Crystal record: GaAlSb2 (Pmc21)

GaAlSb2 was built from GaAlN2 (Pmc21; itself made from GaN by substitution) by replacing N by Sb.

PBEsol: plane-wave DFT (VASP), gave the structure
HSE06@PBE: hybrid DFT (GPAW), at the PBEsol geometry
PET-OMAD-S: machine-learned potential, relaxed for itself
r2SCAN+D3(BJ): meta-GGA DFT (VASP), at the PBEsol geometry

Computing times, on virtual CPUs of a shared server
Method | k-points | One run
PBEsol (VASP) | 6×4×4 | not given
r2SCAN+D3(BJ) (VASP) | 6×4×4 | not given
HSE06@PBE (GPAW) | 4×2×2 | 2.8 min on 4 CPUs
PET-OMAD-S | n/a | under 1 s on 1 CPU
One run is the wall time to compute the 8-atom cell from scratch, at fixed geometry with those k-points, plus any analysis of its bands, orbitals and charges, which differs between methods.

The crystal is orthorhombic (Pmc21). Its primitive cell in POSCAR format:
GaAlSb2
1.0
4.3352 0 0
0 7.4909 0
0 0 7.1311
Sb Al Ga
4 2 2
Direct
0.5 0.1687 0.1242
0 0.3341 0.6268
0 0.6659 0.1268
0.5 0.8313 0.6242
0.5 0.167 0.4996
0.5 0.833 0.9996
0 0.3344 0.9994
0 0.6656 0.4994

Al has 4 Sb at 2.66 to 2.68 Å; Ga has 4 Sb at 2.64 to 2.66 Å.

Property | Method and value
Band gap (eV) | PBEsol gives 0.44, HSE06@PBE gives 1.05, r2SCAN+D3(BJ) gives 0.81
Formation energy (eV/atom) | PBEsol gives −0.102, PET-OMAD-S gives −0.115
Volume per atom (Å³) | PBEsol gives 28.95, PET-OMAD-S gives 28.82
Bulk modulus (GPa) | PET-OMAD-S gives 49
Harmonic-mean electron mass (m_e) | PBEsol gives 0.129, r2SCAN+D3(BJ) gives 0.149
Harmonic-mean hole mass (m_e) | PBEsol gives 0.12, r2SCAN+D3(BJ) gives 0.16

In PBEsol the gap is direct; the valence edge is mainly Sb p.

At 0 K, PET-OMAD-S finds no imaginary vibration in a supercell of 16 atoms.